Trigonal Sn2CGe from first principles

This crystal was derived from Si2CGe (R3m; itself made from Si by substitution) by replacing Si by Sn.

We optimised the atoms and lattice with plane-wave PBE in GPAW, keeping the symmetry. For comparison we relaxed it with the machine-learned potential PET-MAD-S 1.6 and r2SCAN (our DFT code).

Computing times, on virtual CPUs of a shared Intel Xeon (Granite Rapids) server
Method | k-points | One run
PBE (GPAW) | 12×12×12 | 5.9 min on 8 CPUs
r2SCAN (our DFT code) | 12×12×12 | not given
PET-MAD-S 1.6 | n/a | under 1 s on 1 CPU
One run is the wall time to compute the 4-atom cell from scratch, at fixed geometry with those k-points, plus any analysis of its bands, orbitals and charges, which differs between methods.

The density of states is a broadened average over interpolated bands, and can be 20% or more from the value at the Fermi level itself. The formation energy's elemental references include diamond-cubic C. The Fermi velocity is from interpolated bands, which at times puts it 10 to 20% too low.

Formation energy (eV/atom): PBE gives 0.645, PET-MAD-S 1.6 gives 0.628, r2SCAN gives 0.645
Volume per atom (Å³): PBE gives 22.74, PET-MAD-S 1.6 gives 21.90, r2SCAN gives 22.12
Bulk modulus (GPa): PET-MAD-S 1.6 gives 71
Density of states at E_F (states/eV per atom): PBE gives 0.17, r2SCAN gives 0.14
Mean Fermi velocity (10⁵ m/s): PBE gives 6.5

It has no band gap in PBE.

At 0 K, PET-MAD-S 1.6 finds no imaginary vibration in a supercell of 32 atoms. In PBE it is unstable against its elements.

The crystal is trigonal (R3m). Its primitive cell in extended XYZ format, in Å:
4
Lattice="1.9807 1.1435 6.6924 -1.9807 1.1435 6.6924 0 -2.2871 6.6924" pbc="T T T"
C 0 0 5.014
Sn 0 0 2.796
Sn 0 0 12.322
Ge 0 0 15.003